Tetragonal Ta4MoW3N4 from first principles

This crystal was modelled from TaMoN (P4/nmm) by replacing 75% of the Mo by W in an ordered pattern.

How was it computed?
We optimised the atoms and lattice with plane-wave r2SCAN in VASP, keeping the symmetry. For comparison we relaxed it with the machine-learned potential PET-OMat-S.

Computing times, on virtual CPUs of a shared Intel Xeon server
Method | k-points | One run
r2SCAN (VASP) | 7×7×7 | 4.5 min on 2 CPUs
r2SCAN-L (VASP) | 7×7×7 | 5.5 min on 1 CPU
PET-OMat-S | n/a | under 1 s on 1 CPU
One run is the wall time to compute the 12-atom cell from scratch, at fixed geometry with those k-points, plus any analysis of its bands, orbitals and charges, which differs between methods.

The density of states is a broadened average over interpolated bands, and can be 20% or more from the value at the Fermi level itself. The k-mesh alone can make changes of about 3% in the density of states, so its trend here is hardly resolved.

Where are the atoms?
{"space_group": "I4mm (No. 107)", "abc_angstrom": [4.363, 4.363, 15.701], "angles": [90, 90, 90], "sites": [["N", "4b", 0, 0.5, 0.1886], ["N", "2a", 0, 0, 0.3115], ["N", "2a", 0, 0, 0.8113], ["W", "4b", 0, 0.5, 0.0489], ["W", "2a", 0, 0, 0.4512], ["Mo", "2a", 0, 0, 0.9508], ["Ta", "4b", 0, 0.5, 0.3333], ["Ta", "2a", 0, 0, 0.6669], ["Ta", "2a", 0, 0, 0.1667]]}

What is known of its stability?
At 0 K, PET-OMat-S finds no imaginary vibration in a supercell of 48 atoms.

What does the calculation predict?
Property | r2SCAN | PET-OMat-S
Formation energy (eV/atom) | −0.850 | −0.737
Volume per atom (Å³) | 12.46 | 12.63
Bulk modulus (GPa) | n/a | 313
Density of states within 0.4 eV of E_F (states/eV per atom) | 0.22 | n/a

It has no band gap in r2SCAN, and the states at the Fermi level are mainly Ta d and W d.